Relaxed structures: Na2MgC2O6

In Na2MgC2O6, a fraction x of the Na atoms was replaced by Li. Every composition used one cell of 11 atoms with 2 of these sites, and the atoms and the lattice relaxed.

Li2MgC2O6 (R-3), unstable to distortion according to a learned potential, relaxed in PBE (VASP) (doubtful):
{"group": "R-3", "cell": {"a": 4.761, "c": 16.245}, "sites": [["C", "6c", 0, 0, 0.4113], ["Li", "6c", 0, 0, 0.2126], ["Mg", "3a", 0, 0, 0], ["O", "18f", 0.0256, 0.7408, 0.5881]]}
